Computed properties of CoGeSi (P63/mmc)

CoGeSi was built from CoPdSi (P63/mmc; itself made from Co2Ge by substitution) by replacing Pd by Ni, then replacing Ni by Ge.

How was it computed?
The geometry is from PBEsol (VASP, 500 eV cutoff) under symmetry constraints. Values from the machine-learned potential MACE-MPA-0 follow a separate relaxation.

Computing times, on virtual CPUs of a shared Intel Xeon server
Method | k-points | One run
PBEsol (VASP) | 11×11×8 | not given
SCAN (GPAW) | 11×11×8 | 2.6 min on 4 CPUs
MACE-MPA-0 | n/a | under 1 s on 1 CPU
One run is the wall time to compute the 6-atom cell from scratch, at fixed geometry with those k-points, plus any analysis of its bands, orbitals and charges, which differs between methods.

The cell's proportions changed by 46% as it relaxed. A machine-learned potential finds that this structure, once disturbed, distorts and gains at least 278 meV per atom. The properties listed below are for a state with no moment on Co. The density of states is a broadened average over interpolated bands, and can be 20% or more from the value at the Fermi level itself.

Where are the atoms?
data_CoGeSi
_symmetry_space_group_name_H-M 'P63/mmc'
_symmetry_Int_Tables_number 194
_cell_length_a 3.764
_cell_length_b 3.764
_cell_length_c 6.918
_cell_angle_alpha 90
_cell_angle_beta 90
_cell_angle_gamma 120
loop_
_atom_site_label
_atom_site_fract_x
_atom_site_fract_y
_atom_site_fract_z
Si1 0.3333 0.6667 0.25
Co1 0.6667 0.3333 0.25
Ge1 0 0 0

What is known of its stability?
At 0 K, MACE-MPA-0 finds it unstable against strain. In PBEsol it is unstable against its elements.

What does the calculation predict?
Method | Formation energy (eV/atom) | Volume per atom (Å³) | Density of states at E_F (states/eV per atom)
PBEsol | 0.100 | 14.15 | 0.59
MACE-MPA-0 | 0.200 | 14.58 | n/a

It has no band gap in PBEsol, and the states at the Fermi level are mainly Co d.